Computed properties of Sr2GeVO6 (P-3m1)

This crystal was derived from Sr2PbMnO6 (P3m1; itself made from BaMnO3 by substitution) by replacing Pb by Ge, then replacing Mn by V.

PBEsol: plane-wave DFT, gave the structure
SevenNet-l3i5: machine-learned potential, relaxed for itself
r2SCAN+rVV10: meta-GGA DFT, at the PBEsol geometry

Computing times, on virtual CPUs of a shared Intel Xeon (Granite Rapids) server
Method | k-points | One run
PBEsol | 6×6×6 | 39 s on 1 CPU
r2SCAN+rVV10 | 6×6×6 | 91 s on 2 CPUs
HSE03 | 4×4×4 | 92 s on 4 CPUs
SevenNet-l3i5 | n/a | under 1 s on 1 CPU
One run is the wall time to compute the 10-atom cell from scratch, at fixed geometry with those k-points, plus any analysis of its bands, orbitals and charges, which differs between methods.

A machine-learned potential finds that this structure, once disturbed, distorts and gains at least 71 meV per atom. Bulk Sr2GeVO6 was computed with parallel spins. At its relaxed geometry under PBEsol, the lower of two antiparallel starts ends within 15 meV per magnetic atom, so the true order is left open.

Property | Method and value
Band gap (eV) | PBEsol gives 0.00, r2SCAN+rVV10 gives 0.33
Formation energy (eV/atom) | PBEsol gives −2.392
Spin moment per atom (μB) | PBEsol gives 0.10, r2SCAN+rVV10 gives 0.10
Volume per atom (Å³) | PBEsol gives 12.54, SevenNet-l3i5 gives 13.41

It has no band gap in PBEsol.

At 0 K, PBEsol finds it unstable, with imaginary vibration at the zone centre (down to 68i cm⁻¹).

The crystal is trigonal (P-3m1). Its primitive cell in JSON:
{"lattice_angstrom": [[5.4711, 0.0, 0.0], [-2.7356, 4.7381, 0.0], [0.0, 0.0, 4.8368]], "species": ["O", "O", "O", "O", "O", "O", "V", "Sr", "Sr", "Ge"], "fractional": [[0.1573, 0.8427, 0.7235], [0.1573, 0.3146, 0.7235], [0.6854, 0.8427, 0.7235], [0.8427, 0.1573, 0.2149], [0.8427, 0.6854, 0.2149], [0.3146, 0.1573, 0.2149], [0.0, 0.0, 0.4692], [0.6667, 0.3333, 0.7405], [0.3333, 0.6667, 0.1979], [0.0, 0.0, 0.9692]]}